Sr2TaNbO7 (Cm)

Sr2TaNbO7 was modelled from Sr2Nb2O7 (C2/m) by replacing 50% of the Nb by Ta in an ordered pattern.

Method
We optimised the atoms and lattice with plane-wave HSE06 in our DFT code, keeping the symmetry. For comparison we relaxed it with r2SCAN (our DFT code) and the machine-learned potential MACE-MPA-0.

Computing times, on virtual CPUs of a shared Intel Xeon server
Method | k-points | One run
HSE06 (our DFT code) | 3×3×3 | 2.6 min on 1 CPU
r2SCAN (our DFT code) | 5×5×5 | 5 min on 1 CPU
TPSS (VASP) | 5×5×5 | not given
r2SCAN-L (VASP) | 5×5×5 | not given
DSH (VASP) | 3×3×3 | not given
MACE-MPA-0 | n/a | 1.2 s on 1 CPU
One run is the wall time to compute the 11-atom cell from scratch, at fixed geometry with those k-points, plus any analysis of its bands, orbitals and charges, which differs between methods. One run of DSH (VASP) leaves out the run for its permittivity. Semilocal runs correct the energies, forces and stresses of HSE06 (our DFT code) for a coarse k-mesh, and a single run's time leaves them out.

The HSE06 k-mesh is coarse, which can put its gap about 0.05 eV off.

Structure
The crystal is monoclinic (Cm). Its primitive cell in fractional coordinates:
a, b, c = 6.191, 6.191, 5.662 Å; α, β, γ = 96.58°, 96.58°, 112.78°
O 0.0002 0.0002 0.4962
O 0.4288 0.4288 0.7005
O 0.5648 0.5648 0.3059
O 0.0754 0.375 0.2139
O 0.9229 0.6285 0.7852
O 0.6285 0.9229 0.7852
O 0.375 0.0754 0.2139
Sr 0.6861 0.3131 0.0002
Sr 0.3131 0.6861 0.0002
Ta 0.2526 0.2526 0.3935
Nb 0.7526 0.7526 0.6054

Sr has 6 O at 2.43 to 2.56 Å; Ta has 5 O at 1.84 to 2.29 Å; Nb has 5 O at 1.82 to 2.39 Å.

Properties
Band gap (eV): HSE06 gives 5.86, r2SCAN gives 4.71
Formation energy (eV/atom): HSE06 gives −3.037, r2SCAN gives −3.175, MACE-MPA-0 gives −3.091
Volume per atom (Å³): HSE06 gives 17.79, r2SCAN gives 17.83, MACE-MPA-0 gives 18.48
Bulk modulus (GPa): MACE-MPA-0 gives 70
Harmonic-mean hole mass (m_e): r2SCAN gives 1.92
Shear modulus (GPa): MACE-MPA-0 gives 20

In HSE06 the gap is indirect. The hybrid DSH in the program VASP disagrees on the band gap, giving 7.82 eV.

Stability
At 0 K, HSE06 finds no imaginary vibration at the zone centre.